Relaxed structures: Cs2Sr2AsBi

In Cs2Sr2AsBi, a fraction x of the As atoms was replaced by P. Every composition used one cell of 12 atoms with 2 of these sites, and the atoms and the lattice relaxed.

Cs2Sr2AsBi (P4mm), relaxed in vdW-DF3-opt1 (Quantum ESPRESSO):
{"group": "P4mm", "cell": {"a": 5.514, "c": 8.565}, "sites": [["As", "1a", 0, 0, 0.8187], ["Bi", "1b", 0.5, 0.5, 0.4281], ["Cs", "1a", 0, 0, 0.2527], ["Cs", "1b", 0.5, 0.5, 0.9982], ["Sr", "2c", 0, 0.5, 0.6469]]}

Cs2Sr2AsBi (P4mm), relaxed in r2SCAN+D3(BJ)+SOC (our DFT code):
{"group": "P4mm", "cell": {"a": 5.569, "c": 8.658}, "sites": [["As", "1a", 0, 0, 0.8153], ["Bi", "1b", 0.5, 0.5, 0.4315], ["Cs", "1a", 0, 0, 0.2505], ["Cs", "1b", 0.5, 0.5, 0.0008], ["Sr", "2c", 0, 0.5, 0.6466]]}

Cs4Sr4AsPBi2 (I4mm), relaxed in PBEsol (our DFT code):
{"group": "I4mm", "cell": {"a": 7.799, "c": 17.094}, "sites": [["As", "2a", 0, 0, 0.9096], ["Bi", "4b", 0, 0.5, 0.2146], ["Cs", "2a", 0, 0, 0.1278], ["Cs", "2a", 0, 0, 0.6242], ["Cs", "4b", 0, 0.5, 0.4998], ["P", "2a", 0, 0, 0.4029], ["Sr", "8c", 0.2482, 0.2482, 0.3245]]}

Cs4Sr4AsPBi2 (I4mm), relaxed in vdW-DF3-opt1 (Quantum ESPRESSO):
{"group": "I4mm", "cell": {"a": 7.757, "c": 17.06}, "sites": [["As", "2a", 0, 0, 0.9112], ["Bi", "4b", 0, 0.5, 0.2139], ["Cs", "2a", 0, 0, 0.1277], ["Cs", "2a", 0, 0, 0.6233], ["Cs", "4b", 0, 0.5, 0.4991], ["P", "2a", 0, 0, 0.4048], ["Sr", "8c", 0.2483, 0.2483, 0.3246]]}

Cs4Sr4AsPBi2 (I4mm), relaxed in r2SCAN+D3(BJ)+SOC (our DFT code):
{"group": "I4mm", "cell": {"a": 7.836, "c": 17.252}, "sites": [["As", "2a", 0, 0, 0.9096], ["Bi", "4b", 0, 0.5, 0.2155], ["Cs", "2a", 0, 0, 0.1266], ["Cs", "2a", 0, 0, 0.6225], ["Cs", "4b", 0, 0.5, 0.0004], ["P", "2a", 0, 0, 0.4034], ["Sr", "8c", 0.2483, 0.2483, 0.3244]]}

Cs2Sr2PBi (P4mm), relaxed in vdW-DF3-opt1 (Quantum ESPRESSO):
{"group": "P4mm", "cell": {"a": 5.454, "c": 8.495}, "sites": [["Bi", "1a", 0, 0, 0.4273], ["Cs", "1a", 0, 0, 0.9982], ["Cs", "1b", 0.5, 0.5, 0.249], ["P", "1b", 0.5, 0.5, 0.814], ["Sr", "2c", 0, 0.5, 0.6515]]}

Cs2Sr2PBi (P4mm), relaxed in r2SCAN+D3(BJ)+SOC (our DFT code):
{"group": "P4mm", "cell": {"a": 5.51, "c": 8.594}, "sites": [["Bi", "1a", 0, 0, 0.4306], ["Cs", "1a", 0, 0, 0.0008], ["Cs", "1b", 0.5, 0.5, 0.2477], ["P", "1b", 0.5, 0.5, 0.8108], ["Sr", "2c", 0, 0.5, 0.6508]]}
